Relaxed structures: YPd6Sb4

In YPd6Sb4, one Sb atom in 12 (6-fold site) was replaced by P or Bi. All runs used one cell of 33 atoms, in which the atoms and the lattice relaxed.

YPd6Sb4 (P-6m2), relaxed in r2SCAN (our DFT code):
{"group": "P-6m2", "cell": {"a": 7.708, "c": 4.159}, "sites": [["Pd", "3j", 0.5386, 0.0772, 0], ["Pd", "3k", 0.201, 0.4021, 0.5], ["Sb", "1c", "1/3", "2/3", 0], ["Sb", "3k", 0.3739, 0.1869, 0.5], ["Y", "1a", 0, 0, 0]]}

YPd6Sb4 (P-6m2), relaxed in PBEsol (our DFT code):
{"group": "P-6m2", "cell": {"a": 7.623, "c": 4.142}, "sites": [["Pd", "3j", 0.5383, 0.0767, 0], ["Pd", "3k", 0.202, 0.404, 0.5], ["Sb", "1c", "1/3", "2/3", 0], ["Sb", "3k", 0.3754, 0.1877, 0.5], ["Y", "1a", 0, 0, 0]]}

YPd6Sb4 (P-6m2), relaxed in GAM (VASP):
{"group": "P-6m2", "cell": {"a": 7.679, "c": 4.284}, "sites": [["Pd", "3j", 0.5364, 0.0728, 0], ["Pd", "3k", 0.2052, 0.4104, 0.5], ["Sb", "1c", "1/3", "2/3", 0], ["Sb", "3k", 0.382, 0.191, 0.5], ["Y", "1a", 0, 0, 0]]}

YPd6Sb4 (P-6m2), relaxed in HSE06 (our DFT code):
{"group": "P-6m2", "cell": {"a": 7.673, "c": 4.145}, "sites": [["Pd", "3j", 0.5387, 0.0774, 0], ["Pd", "3k", 0.2012, 0.4023, 0.5], ["Sb", "1c", "1/3", "2/3", 0], ["Sb", "3k", 0.3753, 0.1877, 0.5], ["Y", "1a", 0, 0, 0]]}

P substituting for Sb (6-fold site) in YPd6Sb4 (P-6m2), 1 in 12, relaxed in r2SCAN (our DFT code):
33
Lattice="3.8192 -6.6337 4.1315 7.6545 0.0093 -4.1315 3.8513 6.6706 4.1609" pbc="T T T"
Pd 6.182 -3.569 0
Pd 9.146 -3.529 0.015
Sb 3.842 -2.218 0
Y 0.036 -0.021 0
Pd 3.779 0.46 0.014
Sb 7.615 4.344 0.028
Y 7.554 0.13 0.057
Pd 10.049 3.072 0.068
Pd 5.344 2.82 0.19
Sb 5.959 -5.439 2.039
Pd 11.43 -3.926 1.988
Pd 5.416 -1.104 1.967
Pd 9.178 5.291 2.022
Sb 9.296 -5.414 2.053
Pd 3.858 -3.923 2.139
Sb 7.66 -2.469 2.089
Pd 2.334 -1.257 2.083
Pd 9.968 -1.308 2.08
P 5.613 1.206 2.08
Sb 2.162 1.321 2.093
Sb 9.819 1.271 2.071
Sb 13.188 1.327 2.108
Sb 3.788 4.138 2.068
Sb 11.541 4.23 2.122
Pd 6.106 5.278 2.078
Pd 12.966 -1.265 2.173
Pd 7.515 2.532 2.194
Pd 4.081 0.633 3.971
Pd 6.216 -3.568 4.093
Sb 3.896 -2.096 4.133
Y 7.515 0.064 4.104
Pd 11.481 0.514 4.146
Pd 5.342 3.168 4.147

P substituting for Sb (6-fold site) in YPd6Sb4 (P-6m2), 1 in 12, relaxed in PBEsol (our DFT code):
33
Lattice="3.7793 -6.57 4.116 7.5794 0.0121 -4.116 3.8024 6.586 4.1202" pbc="T T T"
Pd 6.16 -3.556 0
Pd 9.065 -3.495 0.026
Sb 3.851 -2.223 0
Y 0.033 -0.019 0
Pd 9.933 3.075 0.021
Sb 7.516 4.312 0.002
Y 7.428 0.072 0.057
Pd 3.809 0.457 0.069
Pd 5.251 2.844 0.128
Sb 9.195 -5.381 2.039
Pd 11.313 -3.894 1.976
Pd 2.329 -1.28 2.025
Pd 5.334 -1.088 2.038
Sb 9.711 1.265 2.015
Sb 3.758 4.101 2.03
Pd 9.08 5.185 1.988
Sb 5.94 -5.384 2.052
Pd 3.852 -3.87 2.132
Sb 7.562 -2.456 2.105
Pd 9.851 -1.297 2.06
Pd 12.831 -1.264 2.144
P 5.476 1.229 2.06
Sb 2.13 1.281 2.09
Sb 13.06 1.313 2.081
Pd 7.411 2.51 2.082
Sb 11.435 4.134 2.068
Pd 6.075 5.209 2.095
Pd 3.965 0.617 3.993
Pd 6.106 -3.554 4.099
Sb 3.826 -2.079 4.119
Y 7.454 0.117 4.063
Pd 11.362 0.483 4.094
Pd 5.311 3.059 4.051

P substituting for Sb (6-fold site) in YPd6Sb4 (P-6m2), 1 in 12, relaxed in GAM (VASP):
33
Lattice="3.8348 -6.6124 4.2488 7.6439 -0.0149 -4.2488 3.8244 6.6241 4.2781" pbc="T T T"
Pd 6.192 -3.575 0
Pd 9.176 -3.505 0.028
Sb 3.881 -2.24 0
Y 0.067 -0.039 0
Pd 3.754 0.403 0.017
Pd 9.98 3.097 0.027
Sb 7.548 4.294 0.007
Y 7.455 0.073 0.072
Pd 5.328 2.746 0.208
Sb 6.014 -5.393 2.101
Sb 9.25 -5.411 2.085
Pd 11.448 -3.909 2.054
Pd 2.377 -1.327 2.123
Pd 9.976 -1.344 2.139
Pd 5.341 -1.162 2.083
P 5.611 1.176 2.139
Sb 9.863 1.271 2.069
Sb 3.802 4.072 2.11
Pd 9.093 5.171 2.069
Pd 3.892 -3.836 2.21
Sb 7.656 -2.553 2.209
Pd 12.934 -1.335 2.224
Sb 2.199 1.296 2.168
Sb 13.135 1.319 2.193
Pd 7.501 2.58 2.195
Sb 11.502 4.112 2.177
Pd 6.162 5.229 2.155
Pd 4.11 0.637 4.07
Y 7.489 0.131 4.206
Pd 6.132 -3.567 4.251
Sb 3.879 -2.06 4.271
Pd 11.448 0.43 4.25
Pd 5.353 3.172 4.261

P substituting for Sb (6-fold site) in YPd6Sb4 (P-6m2), 1 in 12, relaxed in HSE06 (our DFT code):
33
Lattice="3.8027 -6.6023 4.1184 7.6191 0.0079 -4.1184 3.8297 6.6333 4.143" pbc="T T T"
Pd 6.145 -3.548 0
Pd 9.089 -3.525 0.01
Sb 3.815 -2.202 0
Y 0.028 -0.016 0
Pd 3.81 0.473 0.04
Sb 7.59 4.349 0.021
Y 7.512 0.103 0.056
Pd 9.998 3.061 0.057
Pd 5.31 2.869 0.15
Sb 5.952 -5.405 2.048
Sb 9.252 -5.386 2.047
Pd 11.386 -3.912 2.01
Pd 5.377 -1.118 2.003
Pd 9.133 5.255 2.035
Pd 3.845 -3.903 2.108
Sb 7.622 -2.469 2.088
Pd 2.32 -1.26 2.078
Pd 9.916 -1.303 2.072
Pd 12.91 -1.271 2.133
P 5.583 1.199 2.072
Sb 2.167 1.312 2.084
Sb 9.779 1.267 2.055
Sb 13.12 1.313 2.096
Pd 7.487 2.536 2.14
Sb 3.777 4.101 2.059
Sb 11.486 4.181 2.095
Pd 6.081 5.254 2.065
Pd 4 0.6 3.993
Pd 6.177 -3.556 4.086
Sb 3.858 -2.114 4.122
Y 7.496 0.077 4.087
Pd 11.427 0.524 4.133
Pd 5.325 3.097 4.103

Bi substituting for Sb (6-fold site) in YPd6Sb4 (P-6m2), 1 in 12, relaxed in r2SCAN (our DFT code):
33
Lattice="3.8775 -6.6985 4.1751 7.7398 -0.0087 -4.1751 3.852 6.6719 4.1564" pbc="T T T"
Pd 3.829 0.547 -0.093
Y 11.591 -6.692 0
Pd 6.197 -3.578 0
Pd 9.178 -3.62 -0.03
Sb 11.609 -2.374 -0.001
Sb 3.792 -2.189 0
Y 7.816 -0.033 -0.041
Pd 11.517 0.358 0.042
Pd 10.147 2.991 -0.038
Pd 3.772 -4.051 1.984
Pd 13.209 -1.432 1.987
Sb 2.209 1.18 2.044
Pd 6.214 5.405 1.976
Sb 5.997 -5.372 2.092
Sb 9.469 -5.365 2.094
Sb 7.733 -2.492 2.059
Pd 5.349 -1.472 2.1
Pd 10.106 -1.387 2.078
Bi 5.582 1.225 2.078
Sb 9.877 1.221 2.097
Sb 13.233 1.154 2.062
Pd 7.801 2.775 2.056
Sb 3.935 4.169 2.112
Sb 11.503 4.165 2.064
Pd 11.696 -4.051 2.169
Pd 2.278 -1.413 2.18
Pd 9.247 5.43 2.172
Pd 9.301 -3.481 4.114
Pd 6.335 -3.611 4.195
Sb 11.713 -2.195 4.157
Y 7.789 -0.08 4.197
Pd 11.576 0.534 4.187
Pd 5.293 3.082 4.249

Bi substituting for Sb (6-fold site) in YPd6Sb4 (P-6m2), 1 in 12, relaxed in PBEsol (our DFT code):
33
Lattice="3.8345 -6.6272 4.1626 7.6566 -0.0072 -4.1626 3.8049 6.5902 4.1311" pbc="T T T"
Y 7.734 -0.036 -0.061
Pd 3.811 0.565 -0.102
Pd 10.035 2.922 -0.054
Y 11.455 -6.613 0
Pd 9.04 -3.572 -0.043
Pd 6.086 -3.514 0
Sb 11.475 -2.409 -0.003
Sb 3.714 -2.144 0
Pd 11.388 0.306 0.025
Pd 3.701 -4.01 1.948
Pd 13.077 -1.451 1.939
Pd 6.164 5.365 1.942
Sb 2.214 1.145 2.021
Pd 7.716 2.774 2.024
Sb 11.343 4.094 2.036
Sb 5.931 -5.28 2.096
Sb 9.362 -5.269 2.079
Sb 7.65 -2.46 2.05
Pd 5.261 -1.479 2.107
Pd 10.029 -1.397 2.066
Sb 13.049 1.117 2.052
Bi 5.53 1.201 2.066
Sb 9.76 1.195 2.081
Sb 3.921 4.1 2.11
Pd 11.6 -4.009 2.192
Pd 2.241 -1.431 2.189
Pd 9.128 5.39 2.183
Pd 9.234 -3.425 4.107
Sb 11.628 -2.143 4.134
Pd 6.292 -3.561 4.185
Y 7.703 -0.09 4.192
Pd 11.419 0.547 4.174
Pd 5.221 3.008 4.233

Bi substituting for Sb (6-fold site) in YPd6Sb4 (P-6m2), 1 in 12, relaxed in HSE06 (our DFT code):
33
Lattice="3.8677 -6.6638 4.16 7.7048 -0.0176 -4.16 3.8327 6.6384 4.1522" pbc="T T T"
Pd 3.796 0.517 -0.074
Y 11.557 -6.672 0
Pd 6.217 -3.589 0
Pd 9.175 -3.609 -0.018
Sb 3.816 -2.203 0
Y 7.774 -0.037 -0.028
Pd 11.477 0.403 0.049
Pd 10.092 3.003 -0.019
Sb 7.754 4.442 -0.005
Pd 3.799 -4.016 2.018
Pd 13.116 -1.405 2.031
Pd 6.177 5.33 2.017
Sb 5.997 -5.378 2.076
Sb 9.411 -5.375 2.091
Pd 11.607 -4.018 2.122
Sb 7.705 -2.504 2.055
Pd 2.306 -1.376 2.135
Pd 5.353 -1.449 2.079
Pd 10.053 -1.378 2.076
Sb 2.179 1.212 2.054
Bi 5.533 1.231 2.076
Sb 9.853 1.218 2.098
Sb 13.193 1.175 2.061
Pd 7.764 2.727 2.073
Sb 3.873 4.145 2.098
Sb 11.489 4.134 2.076
Pd 9.21 5.356 2.134
Pd 9.222 -3.502 4.103
Pd 6.278 -3.603 4.171
Sb 3.863 -2.298 4.157
Y 7.752 -0.076 4.18
Pd 11.546 0.497 4.17
Pd 5.283 3.092 4.226
